Relaxed structures: Zn4Te2SSe

Hydrostatic pressure was applied to Zn4Te2SSe. The atoms and the lattice relaxed at each pressure.

Zn4Te2SSe (Amm2), relaxed in PBE+D3 (CP2K):
{"group": "Amm2", "cell": {"a": 4.132, "b": 8.281, "c": 11.622}, "sites": [["S", "2b", 0.5, 0, 0.3764], ["Se", "2b", 0.5, 0, 0.8728], ["Te", "4d", 0, 0.2499, 0.6249], ["Zn", "2a", 0, 0, 0.4851], ["Zn", "2a", 0, 0, 0.9894], ["Zn", "4e", 0.5, 0.24, 0.2632]]}

Zn4Te2SSe (Amm2), at 2 GPa, relaxed in PBEsol (Quantum ESPRESSO):
{"group": "Amm2", "cell": {"a": 4.057, "b": 8.118, "c": 11.4}, "sites": [["S", "2b", 0.5, 0, 0.3765], ["Se", "2b", 0.5, 0, 0.8731], ["Te", "4d", 0, 0.2494, 0.6251], ["Zn", "2a", 0, 0, 0.4843], ["Zn", "2a", 0, 0, 0.9895], ["Zn", "4e", 0.5, 0.2406, 0.2632]]}

Zn4Te2SSe (Amm2), at 4 GPa, relaxed in PBEsol (Quantum ESPRESSO):
{"group": "Amm2", "cell": {"a": 4.021, "b": 8.046, "c": 11.288}, "sites": [["S", "2b", 0.5, 0, 0.3769], ["Se", "2b", 0.5, 0, 0.8728], ["Te", "4d", 0, 0.2494, 0.6251], ["Zn", "2a", 0, 0, 0.484], ["Zn", "2a", 0, 0, 0.9891], ["Zn", "4e", 0.5, 0.2403, 0.2636]]}

Zn4Te2SSe (Amm2), at 6 GPa, relaxed in PBEsol (Quantum ESPRESSO):
{"group": "Amm2", "cell": {"a": 3.989, "b": 7.984, "c": 11.187}, "sites": [["S", "2b", 0.5, 0, 0.3772], ["Se", "2b", 0.5, 0, 0.8724], ["Te", "4d", 0, 0.2494, 0.6251], ["Zn", "2a", 0, 0, 0.4839], ["Zn", "2a", 0, 0, 0.9887], ["Zn", "4e", 0.5, 0.2399, 0.2639]]}

Zn4Te2SSe (Amm2), at 6 GPa, relaxed in PBE+D3 (CP2K):
{"group": "Amm2", "cell": {"a": 4.02, "b": 8.058, "c": 11.268}, "sites": [["S", "2b", 0.5, 0, 0.3783], ["Se", "2b", 0.5, 0, 0.8711], ["Te", "4d", 0, 0.2492, 0.125], ["Zn", "2a", 0, 0, 0.4852], ["Zn", "2a", 0, 0, 0.9867], ["Zn", "4e", 0.5, 0.2391, 0.2644]]}
